Relaxed structures: Cs2AgGaF6

In Cs2AgGaF6, a fraction x of the Cs atoms was replaced by K. Every composition used one cell of 10 atoms with 2 of these sites, and the atoms and the lattice relaxed.

K2AgGaF6 (Fm-3m), unstable to distortion according to a learned potential, relaxed in PBE (VASP):
{"group": "Fm-3m", "cell": {"a": 8.68}, "sites": [["Ag", "4b", 0, 0, 0.5], ["F", "24e", 0, 0, 0.2222], ["Ga", "4a", 0, 0, 0], ["K", "8c", 0.25, 0.25, 0.25]]}
